Crystal record: C5Cl3BrOS (P21/c)

C5Cl3BrOS was modelled from C5H3BrOS (P21/c) by replacing H by Cl.

VASP relaxed the cell in HSE06+D3, with PBE PAW potentials (C, O, S, Cl, Br), a 520 eV cutoff, Gaussian smearing of 0.02 eV, 25% exact exchange screened at 0.2 1/Å, and energies, forces and stresses corrected to twice the k-points along each axis by r2SCAN's change. A copy was also relaxed with r2SCAN+D3(BJ) (our DFT code).

Computing times, on virtual CPUs of a shared AMD EPYC server
Method | k-points | One run
HSE06+D3 (VASP) | 4×2×1 | not given
r2SCAN+D3(BJ) (our DFT code) | 4×2×1 | 67 s on 2 CPUs
r2SCAN+rVV10 (VASP) | 4×2×1 | not given
mTASK (VASP) | 4×2×1 | not given
DD-r2SCANH+SOC (our DFT code) | 3×1×1 | 2.3 min on 12 CPUs
One run is the wall time to compute the 44-atom cell from scratch, at fixed geometry with those k-points, plus any analysis of its bands, orbitals and charges, which differs between methods. One run of DD-r2SCANH+SOC (our DFT code) leaves out the run for its permittivity. Semilocal runs correct the energies, forces and stresses of HSE06+D3 (VASP) for a coarse k-mesh, and a single run's time leaves them out.

An atom moved by 1.6 Å as the cell relaxed, so its bonds may not be those that it was built with. The cell's proportions changed by 51% as it relaxed. The formation energy's elemental references include the Br2 molecule, diamond-cubic C and the S8 molecule. HSE06+D3 (VASP): In tests on layered crystals, this functional mostly had a layer's own lattice within 1%, but put the layers 2 to 3% too far apart. The HSE06+D3 k-mesh is coarse, which can put its gap about 0.05 eV off.

The crystal is monoclinic, P21/c (No. 14), with a = 4.140 Å, b = 12.218 Å, c = 18.950 Å, β = 99.7°. Its sites are Cl 4e (0.757, 0.3974, 0.2016), 4e (0.254, 0.8775, 0.0126), 4e (0.109, 0.3514, 0.0286); C 4e (0.176, 0.8487, 0.2142), 4e (0.256, 0.8991, 0.1548), 4e (0.169, 0.8348, 0.0921), 4e (0.017, 0.7381, 0.1055), 4e (0.139, 0.1485, 0.4383); O 4e (0.287, 0.0771, 0.4137); S 4e (0.009, 0.2259, 0.3052); Br 4e (0.448, 0.0368, 0.1567).

At 0 K, rVV10 in our DFT code finds a vibration that is very soft or unstable.

Method | Band gap (eV) | Formation energy (eV/atom) | Volume per atom (Å³) | Harmonic-mean electron mass (m_e)
HSE06+D3 | 3.77 | n/a | 21.47 | n/a
r2SCAN+D3(BJ) | 2.96 | −0.195 | 19.83 | 4.160

In HSE06+D3 the valence edge is mainly C p and Br p. The hybrid DD-r2SCANH+SOC in our DFT code disagrees on the band gap, giving 5.42 eV.